Relaxed structures: Ca2BiI

In Ca2BiI, one I atom in 7 was replaced by S or Te. All runs used one cell of 28 atoms, in which the atoms and the lattice relaxed.

S substituting for I in Ca2BiI (R-3m), 1 in 7, relaxed in r2SCAN (VASP):
{"group": "R-3", "cell": {"a": 12.203, "c": 22.487}, "sites": [["Bi", "3a", 0, 0, 0], ["Bi", "18f", 0.035, 0.2378, 0.6694], ["Ca", "6c", 0, 0, 0.2609], ["Ca", "18f", 0.0343, 0.2096, 0.4126], ["Ca", "18f", 0.0518, 0.2417, 0.9291], ["I", "18f", 0.0488, 0.2374, 0.1663], ["S", "3b", 0, 0, 0.5]]}

S substituting for I in Ca2BiI (R-3m), 1 in 7, relaxed in PBEsol (GPAW):
{"group": "R-3", "cell": {"a": 12.04, "c": 22.121}, "sites": [["Bi", "3a", 0, 0, 0], ["Bi", "18f", 0.033, 0.2381, 0.6695], ["Ca", "6c", 0, 0, 0.2606], ["Ca", "18f", 0.0323, 0.2082, 0.4136], ["Ca", "18f", 0.0529, 0.2419, 0.9279], ["I", "18f", 0.0497, 0.2372, 0.1666], ["S", "3b", 0, 0, 0.5]]}

Te substituting for I in Ca2BiI (R-3m), 1 in 7, relaxed in r2SCAN (VASP):
{"group": "R-3", "cell": {"a": 12.258, "c": 22.875}, "sites": [["Bi", "3a", 0, 0, 0], ["Bi", "18f", 0.042, 0.2392, 0.6695], ["Ca", "6c", 0, 0, 0.2607], ["Ca", "18f", 0.0408, 0.2228, 0.4078], ["Ca", "18f", 0.0481, 0.2391, 0.9287], ["I", "18f", 0.0462, 0.235, 0.1663], ["Te", "3b", 0, 0, 0.5]]}

Te substituting for I in Ca2BiI (R-3m), 1 in 7, relaxed in PBEsol (GPAW):
{"group": "R-3", "cell": {"a": 12.092, "c": 22.511}, "sites": [["Bi", "3a", 0, 0, 0], ["Bi", "18f", 0.0415, 0.2393, 0.6694], ["Ca", "6c", 0, 0, 0.2601], ["Ca", "18f", 0.0403, 0.2229, 0.4088], ["Ca", "18f", 0.0484, 0.2391, 0.9276], ["I", "18f", 0.0466, 0.2353, 0.1666], ["Te", "3b", 0, 0, 0.5]]}

Te substituting for I in Ca2BiI (R-3m), 1 in 7, relaxed in LDA (VASP):
{"group": "R-3", "cell": {"a": 11.912, "c": 22.121}, "sites": [["Bi", "3a", 0, 0, 0], ["Bi", "18f", 0.0423, 0.2394, 0.6693], ["Ca", "6c", 0, 0, 0.2591], ["Ca", "18f", 0.0412, 0.2242, 0.4095], ["Ca", "18f", 0.0483, 0.239, 0.9264], ["I", "18f", 0.0469, 0.2357, 0.1666], ["Te", "3b", 0, 0, 0.5]]}
